Relaxed structures: NiAg2Zn5

Films of NiAg2Zn5 with (100) faces were cut to different thicknesses. Each has the bulk's composition, and bare surfaces. Indices refer to the conventional cell of the ordered crystal (I4/mmm). On the tetragonal axes of the simpler crystal in which Ni and Zn aren't told apart, (100) is of the type {110}. The in-plane lattice was held at the bulk's, and all atoms relaxed.

NiAg2Zn5 (I4/mmm), relaxed in PBEsol:
{"group": "I4/mmm", "cell": {"a": 3.996, "c": 13.864}, "sites": [["Ag", "4e", 0, 0, 0.2446], ["Ni", "2a", 0, 0, 0], ["Zn", "2b", 0, 0, 0.5], ["Zn", "8g", 0, 0.5, 0.1138]]}

The (100) surface of NiAg2Zn5 (I4/mmm), 4.0 Å film, relaxed in r2SCAN:
16
Lattice="13.9319 0 0 0 4.0208 0 0 0 14.9979" pbc="T T F"
Zn 0 2.01 6.206
Zn 1.995 0 6.295
Zn 11.936 0 6.295
Ag 3.809 2.01 6.315
Ag 10.123 2.01 6.315
Zn 5.552 0 6.642
Zn 8.38 0 6.642
Ni 6.966 2.01 7.356
Ni 0 0 7.642
Zn 1.414 2.01 8.355
Zn 12.518 2.01 8.355
Ag 3.157 0 8.683
Ag 10.775 0 8.683
Zn 4.971 2.01 8.703
Zn 8.961 2.01 8.703
Zn 6.966 0 8.792

The (100) surface of NiAg2Zn5 (I4/mmm), 4.0 Å film, relaxed in PBEsol:
16
Lattice="13.8638 0 0 0 3.9957 0 0 0 14.9979" pbc="T T F"
Zn 0 1.998 6.181
Zn 1.974 0 6.264
Zn 11.89 0 6.264
Ag 3.767 1.998 6.385
Ag 10.096 1.998 6.385
Zn 5.511 0 6.672
Zn 8.353 0 6.672
Ni 6.932 1.998 7.364
Ni 0 0 7.634
Zn 1.421 1.998 8.326
Zn 12.442 1.998 8.326
Ag 3.164 0 8.612
Ag 10.699 0 8.612
Zn 4.958 1.998 8.734
Zn 8.906 1.998 8.734
Zn 6.932 0 8.817

The (100) surface of NiAg2Zn5 (I4/mmm), 6.0 Å film, relaxed in r2SCAN:
24
Lattice="13.9319 0 0 0 4.0208 0 0 0 16.9957" pbc="T T F"
Zn 0 2.01 6.213
Zn 1.523 0 6.428
Zn 12.409 0 6.428
Ag 3.422 2.01 6.41
Ag 10.51 2.01 6.41
Zn 5.397 0 6.502
Zn 8.535 0 6.502
Ni 6.966 2.01 7
Ni 0 0 8.498
Ag 3.195 0 8.498
Zn 6.966 0 8.498
Ag 10.736 0 8.498
Zn 1.415 2.01 8.498
Zn 5.072 2.01 8.498
Zn 8.86 2.01 8.498
Zn 12.517 2.01 8.498
Ni 6.966 2.01 9.996
Zn 5.397 0 10.494
Zn 8.535 0 10.494
Zn 1.523 0 10.568
Zn 12.409 0 10.568
Ag 3.422 2.01 10.586
Ag 10.51 2.01 10.586
Zn 0 2.01 10.783

The (100) surface of NiAg2Zn5 (I4/mmm), 6.0 Å film, relaxed in PBEsol:
24
Lattice="13.8638 0 0 0 3.9957 0 0 0 16.9957" pbc="T T F"
Zn 0 1.998 6.236
Zn 1.533 0 6.432
Zn 12.331 0 6.432
Ag 3.404 1.998 6.432
Ag 10.46 1.998 6.432
Zn 5.35 0 6.509
Zn 8.514 0 6.509
Ni 6.932 1.998 6.994
Ni 0 0 8.498
Ag 3.188 0 8.498
Zn 6.932 0 8.498
Ag 10.676 0 8.498
Zn 1.424 1.998 8.498
Zn 5.046 1.998 8.498
Zn 8.818 1.998 8.498
Zn 12.44 1.998 8.498
Ni 6.932 1.998 10.002
Zn 5.35 0 10.486
Zn 8.514 0 10.486
Zn 1.533 0 10.564
Zn 12.331 0 10.564
Ag 3.404 1.998 10.563
Ag 10.46 1.998 10.563
Zn 0 1.998 10.76

The (100) surface of NiAg2Zn5 (I4/mmm), 8.0 Å film, relaxed in r2SCAN:
32
Lattice="13.9319 0 0 0 4.0208 0 0 0 18.9936" pbc="T T F"
Zn 0 2.01 6.068
Zn 5.422 0 6.417
Zn 8.51 0 6.417
Ag 3.327 2.01 6.428
Ag 10.605 2.01 6.428
Zn 1.343 0 6.722
Zn 12.589 0 6.722
Ni 6.966 2.01 6.852
Zn 6.966 0 8.437
Zn 5.141 2.01 8.362
Zn 8.79 2.01 8.362
Ag 3.325 0 8.476
Ag 10.607 0 8.476
Zn 1.461 2.01 8.487
Zn 12.471 2.01 8.487
Ni 0 0 8.999
Ni 6.966 2.01 9.995
Zn 5.505 0 10.507
Zn 8.427 0 10.507
Ag 3.641 2.01 10.518
Ag 10.291 2.01 10.518
Zn 1.824 0 10.631
Zn 12.107 0 10.631
Zn 0 2.01 10.557
Ni 0 0 12.141
Zn 5.623 2.01 12.271
Zn 8.309 2.01 12.271
Ag 3.639 0 12.566
Ag 10.293 0 12.566
Zn 1.544 2.01 12.576
Zn 12.388 2.01 12.576
Zn 6.966 0 12.925

The (100) surface of NiAg2Zn5 (I4/mmm), 8.0 Å film, relaxed in PBEsol:
32
Lattice="13.8638 0 0 0 3.9957 0 0 0 18.9936" pbc="T T F"
Zn 0 1.998 6.073
Zn 5.363 0 6.428
Zn 8.5 0 6.428
Ag 3.303 1.998 6.453
Ag 10.561 1.998 6.453
Zn 1.35 0 6.724
Zn 12.514 0 6.724
Ni 6.932 1.998 6.842
Zn 6.932 0 8.425
Zn 5.116 1.998 8.365
Zn 8.748 1.998 8.365
Ag 3.307 0 8.487
Ag 10.556 0 8.487
Zn 1.46 1.998 8.498
Zn 12.404 1.998 8.498
Ni 0 0 8.988
Ni 6.932 1.998 10.005
Zn 5.472 0 10.496
Zn 8.392 0 10.496
Ag 3.625 1.998 10.507
Ag 10.239 1.998 10.507
Zn 1.816 0 10.629
Zn 12.048 0 10.629
Zn 0 1.998 10.568
Ni 0 0 12.151
Zn 5.582 1.998 12.27
Zn 8.282 1.998 12.27
Ag 3.629 0 12.54
Ag 10.235 0 12.54
Zn 1.569 1.998 12.566
Zn 12.295 1.998 12.566
Zn 6.932 0 12.92

The (100) surface of NiAg2Zn5 (I4/mmm), 10.0 Å film, relaxed in r2SCAN:
40
Lattice="13.9319 0 0 0 4.0208 0 0 0 20.9914" pbc="T T F"
Zn 0 2.01 5.894
Ag 3.615 2.01 6.428
Ag 10.317 2.01 6.428
Zn 1.376 0 6.526
Zn 12.556 0 6.526
Zn 5.528 0 6.574
Zn 8.404 0 6.574
Ni 6.966 2.01 7.008
Zn 1.413 2.01 8.284
Zn 12.519 2.01 8.284
Ag 3.271 0 8.386
Ag 10.661 0 8.386
Zn 5.216 2.01 8.623
Zn 8.716 2.01 8.623
Ni 0 0 8.764
Zn 6.966 0 8.764
Zn 1.65 0 10.496
Zn 5.121 0 10.496
Zn 8.811 0 10.496
Zn 12.282 0 10.496
Zn 0 2.01 10.496
Ag 3.334 2.01 10.496
Ni 6.966 2.01 10.496
Ag 10.598 2.01 10.496
Ni 0 0 12.228
Zn 6.966 0 12.228
Zn 5.216 2.01 12.368
Zn 8.716 2.01 12.368
Ag 3.271 0 12.606
Ag 10.661 0 12.606
Zn 1.413 2.01 12.708
Zn 12.519 2.01 12.708
Ni 6.966 2.01 13.983
Zn 5.528 0 14.417
Zn 8.404 0 14.417
Zn 1.376 0 14.466
Zn 12.556 0 14.466
Ag 3.615 2.01 14.564
Ag 10.317 2.01 14.564
Zn 0 2.01 15.097

The (100) surface of NiAg2Zn5 (I4/mmm), 10.0 Å film, relaxed in PBEsol:
40
Lattice="13.8638 0 0 0 3.9957 0 0 0 20.9914" pbc="T T F"
Zn 0 1.998 5.922
Zn 1.412 0 6.517
Zn 12.452 0 6.517
Ag 3.56 1.998 6.458
Ag 10.304 1.998 6.458
Zn 5.464 0 6.59
Zn 8.4 0 6.59
Ni 6.932 1.998 7.012
Zn 1.42 1.998 8.303
Zn 12.444 1.998 8.303
Ag 3.256 0 8.417
Ag 10.608 0 8.417
Zn 5.179 1.998 8.624
Zn 8.684 1.998 8.624
Ni 0 0 8.728
Zn 6.932 0 8.748
Zn 1.622 0 10.496
Zn 5.108 0 10.496
Zn 8.756 0 10.496
Zn 12.242 0 10.496
Zn 0 1.998 10.496
Ag 3.317 1.998 10.496
Ni 6.932 1.998 10.496
Ag 10.547 1.998 10.496
Zn 6.932 0 12.244
Ni 0 0 12.263
Zn 5.179 1.998 12.367
Zn 8.684 1.998 12.367
Ag 3.256 0 12.574
Ag 10.608 0 12.574
Zn 1.42 1.998 12.688
Zn 12.444 1.998 12.688
Ni 6.932 1.998 13.979
Zn 5.464 0 14.401
Zn 8.4 0 14.401
Zn 1.412 0 14.474
Zn 12.452 0 14.474
Ag 3.56 1.998 14.533
Ag 10.304 1.998 14.533
Zn 0 1.998 15.069
